Relaxed structures: Ir2In3

In Ir2In3, every In atom was replaced by Mg, Zn, Ga or Cd. Each began in the structure of Ir2In3, and the atoms and the lattice relaxed within its symmetry.

Ir2In3 (P-3m1), relaxed in optB88-vdW (VASP):
{"group": "P-3m1", "cell": {"a": 4.547, "c": 5.585}, "sites": [["In", "1a", 0, 0, 0], ["In", "2d", "1/3", "2/3", 0.6436], ["Ir", "2d", "1/3", "2/3", 0.1523]]}

Ir2In3 (P-3m1), relaxed in BEEF-vdW (VASP):
{"group": "P-3m1", "cell": {"a": 4.575, "c": 5.609}, "sites": [["In", "1a", 0, 0, 0], ["In", "2d", "1/3", "2/3", 0.6438], ["Ir", "2d", "1/3", "2/3", 0.151]]}

Ir2In3 (P-3m1), relaxed in vdW-DF-C09 (SIESTA):
{"group": "P-3m1", "cell": {"a": 4.517, "c": 5.535}, "sites": [["In", "1a", 0, 0, 0], ["In", "2d", "1/3", "2/3", 0.6401], ["Ir", "2d", "1/3", "2/3", 0.1468]]}

Ir2Mg3 (P-3m1), unstable to distortion according to a learned potential, relaxed in r2SCAN (our DFT code):
{"group": "P-3m1", "cell": {"a": 4.441, "c": 5.263}, "sites": [["Ir", "2d", "1/3", "2/3", 0.1205], ["Mg", "1a", 0, 0, 0], ["Mg", "2d", "1/3", "2/3", 0.6298]]}

Ir2Mg3 (P-3m1), unstable to distortion according to a learned potential, relaxed in PBEsol (our DFT code):
{"group": "P-3m1", "cell": {"a": 4.43, "c": 5.265}, "sites": [["Ir", "2d", "1/3", "2/3", 0.1178], ["Mg", "1a", 0, 0, 0], ["Mg", "2d", "1/3", "2/3", 0.628]]}

Ir2Mg3 (P-3m1), unstable to distortion according to a learned potential, relaxed in optB88-vdW (VASP):
{"group": "P-3m1", "cell": {"a": 4.45, "c": 5.306}, "sites": [["Ir", "2d", "1/3", "2/3", 0.1298], ["Mg", "1a", 0, 0, 0], ["Mg", "2d", "1/3", "2/3", 0.6345]]}

Ir2Mg3 (P-3m1), unstable to distortion according to a learned potential, relaxed in BEEF-vdW (VASP):
{"group": "P-3m1", "cell": {"a": 4.479, "c": 5.354}, "sites": [["Ir", "2d", "1/3", "2/3", 0.1301], ["Mg", "1a", 0, 0, 0], ["Mg", "2d", "1/3", "2/3", 0.6355]]}

Ir2Mg3 (P-3m1), unstable to distortion according to a learned potential, relaxed in HSE06 (our DFT code):
{"group": "P-3m1", "cell": {"a": 4.427, "c": 5.267}, "sites": [["Ir", "2d", "1/3", "2/3", 0.1246], ["Mg", "1a", 0, 0, 0], ["Mg", "2d", "1/3", "2/3", 0.6331]]}

Ir2Mg3 (P-3m1), unstable to distortion according to a learned potential, relaxed in vdW-DF-C09 (SIESTA):
{"group": "P-3m1", "cell": {"a": 4.437, "c": 5.297}, "sites": [["Ir", "2d", "1/3", "2/3", 0.123], ["Mg", "1a", 0, 0, 0], ["Mg", "2d", "1/3", "2/3", 0.6312]]}

Ir2Zn3 (P-3m1), relaxed in PBEsol (our DFT code):
{"group": "P-3m1", "cell": {"a": 4.199, "c": 5.053}, "sites": [["Ir", "2d", "1/3", "2/3", 0.1329], ["Zn", "1a", 0, 0, 0], ["Zn", "2d", "1/3", "2/3", 0.6269]]}

Ir2Zn3 (P-3m1), relaxed in optB88-vdW (VASP):
{"group": "P-3m1", "cell": {"a": 4.266, "c": 5.13}, "sites": [["Ir", "2d", "1/3", "2/3", 0.1347], ["Zn", "1a", 0, 0, 0], ["Zn", "2d", "1/3", "2/3", 0.6272]]}

Ir2Zn3 (P-3m1), relaxed in BEEF-vdW (VASP):
{"group": "P-3m1", "cell": {"a": 4.29, "c": 5.158}, "sites": [["Ir", "2d", "1/3", "2/3", 0.134], ["Zn", "1a", 0, 0, 0], ["Zn", "2d", "1/3", "2/3", 0.628]]}

Ir2Zn3 (P-3m1), relaxed in HSE06 (our DFT code):
{"group": "P-3m1", "cell": {"a": 4.237, "c": 5.076}, "sites": [["Ir", "2d", "1/3", "2/3", 0.1331], ["Zn", "1a", 0, 0, 0], ["Zn", "2d", "1/3", "2/3", 0.6288]]}

Ir2Zn3 (P-3m1), relaxed in vdW-DF-C09 (SIESTA):
{"group": "P-3m1", "cell": {"a": 4.204, "c": 5.07}, "sites": [["Ir", "2d", "1/3", "2/3", 0.1365], ["Zn", "1a", 0, 0, 0], ["Zn", "2d", "1/3", "2/3", 0.6301]]}

Ir2Ga3 (P-3m1), relaxed in PBEsol (our DFT code):
{"group": "P-3m1", "cell": {"a": 4.184, "c": 5.156}, "sites": [["Ga", "1a", 0, 0, 0], ["Ga", "2d", "1/3", "2/3", 0.6363], ["Ir", "2d", "1/3", "2/3", 0.1525]]}

Ir2Ga3 (P-3m1), relaxed in optB88-vdW (VASP):
{"group": "P-3m1", "cell": {"a": 4.228, "c": 5.249}, "sites": [["Ga", "1a", 0, 0, 0], ["Ga", "2d", "1/3", "2/3", 0.6366], ["Ir", "2d", "1/3", "2/3", 0.1571]]}

Ir2Ga3 (P-3m1), relaxed in BEEF-vdW (VASP):
{"group": "P-3m1", "cell": {"a": 4.245, "c": 5.252}, "sites": [["Ga", "1a", 0, 0, 0], ["Ga", "2d", "1/3", "2/3", 0.6366], ["Ir", "2d", "1/3", "2/3", 0.1552]]}

Ir2Ga3 (P-3m1), relaxed in HSE06 (our DFT code):
{"group": "P-3m1", "cell": {"a": 4.193, "c": 5.164}, "sites": [["Ga", "1a", 0, 0, 0], ["Ga", "2d", "1/3", "2/3", 0.6366], ["Ir", "2d", "1/3", "2/3", 0.1519]]}

Ir2Ga3 (P-3m1), relaxed in vdW-DF-C09 (SIESTA):
{"group": "P-3m1", "cell": {"a": 4.211, "c": 5.194}, "sites": [["Ga", "1a", 0, 0, 0], ["Ga", "2d", "1/3", "2/3", 0.6347], ["Ir", "2d", "1/3", "2/3", 0.1515]]}

Ir2Cd3 (P-3m1), relaxed in PBEsol (our DFT code):
{"group": "P-3m1", "cell": {"a": 4.486, "c": 5.416}, "sites": [["Cd", "1a", 0, 0, 0], ["Cd", "2d", "1/3", "2/3", 0.6247], ["Ir", "2d", "1/3", "2/3", 0.1206]]}

Ir2Cd3 (P-3m1), relaxed in optB88-vdW (VASP):
{"group": "P-3m1", "cell": {"a": 4.568, "c": 5.506}, "sites": [["Cd", "1a", 0, 0, 0], ["Cd", "2d", "1/3", "2/3", 0.6248], ["Ir", "2d", "1/3", "2/3", 0.1218]]}

Ir2Cd3 (P-3m1), relaxed in BEEF-vdW (VASP):
{"group": "P-3m1", "cell": {"a": 4.606, "c": 5.554}, "sites": [["Cd", "1a", 0, 0, 0], ["Cd", "2d", "1/3", "2/3", 0.6262], ["Ir", "2d", "1/3", "2/3", 0.1216]]}

Ir2Cd3 (P-3m1), relaxed in HSE06 (our DFT code):
{"group": "P-3m1", "cell": {"a": 4.522, "c": 5.446}, "sites": [["Cd", "1a", 0, 0, 0], ["Cd", "2d", "1/3", "2/3", 0.6277], ["Ir", "2d", "1/3", "2/3", 0.1222]]}

Ir2Cd3 (P-3m1), relaxed in vdW-DF-C09 (SIESTA):
{"group": "P-3m1", "cell": {"a": 4.494, "c": 5.438}, "sites": [["Cd", "1a", 0, 0, 0], ["Cd", "2d", "1/3", "2/3", 0.6258], ["Ir", "2d", "1/3", "2/3", 0.1232]]}

Ir2Cd3 (P-3m1), held on the lattice of Ir2In3, relaxed in r2SCAN (our DFT code):
{"group": "P-3m1", "cell": {"a": 4.508, "c": 5.522}, "sites": [["Cd", "1a", 0, 0, 0], ["Cd", "2d", "1/3", "2/3", 0.6259], ["Ir", "2d", "1/3", "2/3", 0.121]]}

Ir2Cd3 (P-3m1), held on the lattice of Ir2In3, relaxed in PBEsol (our DFT code):
{"group": "P-3m1", "cell": {"a": 4.488, "c": 5.496}, "sites": [["Cd", "1a", 0, 0, 0], ["Cd", "2d", "1/3", "2/3", 0.6255], ["Ir", "2d", "1/3", "2/3", 0.1202]]}

Ir2Cd3 (P-3m1), held on the lattice of Ir2In3, relaxed in optB88-vdW (VASP):
{"group": "P-3m1", "cell": {"a": 4.547, "c": 5.585}, "sites": [["Cd", "1a", 0, 0, 0], ["Cd", "2d", "1/3", "2/3", 0.6261], ["Ir", "2d", "1/3", "2/3", 0.1228]]}

Ir2Cd3 (P-3m1), held on the lattice of Ir2In3, relaxed in BEEF-vdW (VASP):
{"group": "P-3m1", "cell": {"a": 4.575, "c": 5.609}, "sites": [["Cd", "1a", 0, 0, 0], ["Cd", "2d", "1/3", "2/3", 0.6276], ["Ir", "2d", "1/3", "2/3", 0.123]]}

Ir2Cd3 (P-3m1), held on the lattice of Ir2In3, relaxed in HSE06 (our DFT code):
{"group": "P-3m1", "cell": {"a": 4.499, "c": 5.512}, "sites": [["Cd", "1a", 0, 0, 0], ["Cd", "2d", "1/3", "2/3", 0.629], ["Ir", "2d", "1/3", "2/3", 0.1231]]}

Ir2Cd3 (P-3m1), held on the lattice of Ir2In3, relaxed in vdW-DF-C09 (SIESTA):
{"group": "P-3m1", "cell": {"a": 4.517, "c": 5.535}, "sites": [["Cd", "1a", 0, 0, 0], ["Cd", "2d", "1/3", "2/3", 0.6267], ["Ir", "2d", "1/3", "2/3", 0.1224]]}
